Relaxed structures: GaAlN2

The amount of Si in GaAlN2 was varied, by putting it in place of one Al atom (site 3 of 3) in cells of 36 and 24 atoms. In each cell the atoms and the lattice relaxed.

Si substituting for Al (site 3 of 3) in GaAlN2 (P3m1), 11.1% Si, relaxed in r2SCAN (VASP):
{"group": "P31m", "cell": {"a": 5.449, "c": 15.378}, "sites": [["Al", "1a", 0, 0, 0.329], ["Al", "2b", "1/3", "2/3", 0.0052], ["Al", "2b", "1/3", "2/3", 0.328], ["Al", "3c", 0, 0.3361, 0.1664], ["Ga", "1a", 0, 0, 0.6645], ["Ga", "2b", "1/3", "2/3", 0.6657], ["Ga", "3c", 0, 0.3304, 0.8357], ["Ga", "3c", 0, 0.3338, 0.495], ["N", "1a", 0, 0, 0.123], ["N", "1a", 0, 0, 0.4507], ["N", "1a", 0, 0, 0.7934], ["N", "2b", "1/3", "2/3", 0.1277], ["N", "2b", "1/3", "2/3", 0.45], ["N", "2b", "1/3", "2/3", 0.7964], ["N", "3c", 0, 0.3119, 0.9712], ["N", "3c", 0, 0.3317, 0.2882], ["N", "3c", 0, 0.3339, 0.6223], ["Si", "1a", 0, 0, 0.0072]]}

Si substituting for Al (site 3 of 3) in GaAlN2 (P3m1), 11.1% Si, relaxed in PBEsol (VASP):
{"group": "P31m", "cell": {"a": 5.449, "c": 15.361}, "sites": [["Al", "1a", 0, 0, 0.3294], ["Al", "2b", "1/3", "2/3", 0.0044], ["Al", "2b", "1/3", "2/3", 0.3283], ["Al", "3c", 0, 0.3359, 0.1661], ["Ga", "1a", 0, 0, 0.6647], ["Ga", "2b", "1/3", "2/3", 0.6659], ["Ga", "3c", 0, 0.3303, 0.8356], ["Ga", "3c", 0, 0.3339, 0.4956], ["N", "1a", 0, 0, 0.1225], ["N", "1a", 0, 0, 0.4519], ["N", "1a", 0, 0, 0.7933], ["N", "2b", "1/3", "2/3", 0.1274], ["N", "2b", "1/3", "2/3", 0.451], ["N", "2b", "1/3", "2/3", 0.7963], ["N", "3c", 0, 0.3122, 0.9698], ["N", "3c", 0, 0.3316, 0.2885], ["N", "3c", 0, 0.3339, 0.6229], ["Si", "1a", 0, 0, 0.0063]]}

Si substituting for Al (site 3 of 3) in GaAlN2 (P3m1), 16.7% Si, spin-polarized, relaxed in r2SCAN (VASP):
24
Lattice="-1.5759 2.7295 0 -1.5759 -2.7295 0 0 0 30.5284" pbc="T T T"
N 0 0 0.52
Ga 0 0 2.488
N -1.576 0.91 3.147
Ga -1.576 0.91 5.102
N 0 0 5.768
Ga 0 0 7.714
N -1.576 0.91 8.403
Al -1.576 0.91 10.275
N 0 0 10.894
Al 0 0 12.767
N -1.576 0.91 13.379
Si -1.576 0.91 15.18
N 0 0 15.627
Ga 0 0 17.719
N -1.576 0.91 18.365
Ga -1.576 0.91 20.357
N 0 0 21.001
Ga 0 0 22.968
N -1.576 0.91 23.628
Al -1.576 0.91 25.521
N 0 0 26.103
Al 0 0 27.995
N -1.576 0.91 28.58
Al -1.576 0.91 30.473

Si substituting for Al (site 3 of 3) in GaAlN2 (P3m1), 16.7% Si, spin-polarized, relaxed in PBEsol (VASP):
24
Lattice="-1.575 2.728 0 -1.575 -2.728 0 0 0 30.5263" pbc="T T T"
N 0 0 0.532
Ga 0 0 2.492
N -1.575 0.909 3.148
Ga -1.575 0.909 5.099
N 0 0 5.759
Ga 0 0 7.704
N -1.575 0.909 8.383
Al -1.575 0.909 10.265
N 0 0 10.883
Al 0 0 12.764
N -1.575 0.909 13.385
Si -1.575 0.909 15.188
N 0 0 15.655
Ga 0 0 17.731
N -1.575 0.909 18.369
Ga -1.575 0.909 20.355
N 0 0 20.996
Ga 0 0 22.959
N -1.575 0.909 23.614
Al -1.575 0.909 25.514
N 0 0 26.098
Al 0 0 27.994
N -1.575 0.909 28.582
Al -1.575 0.909 30.479
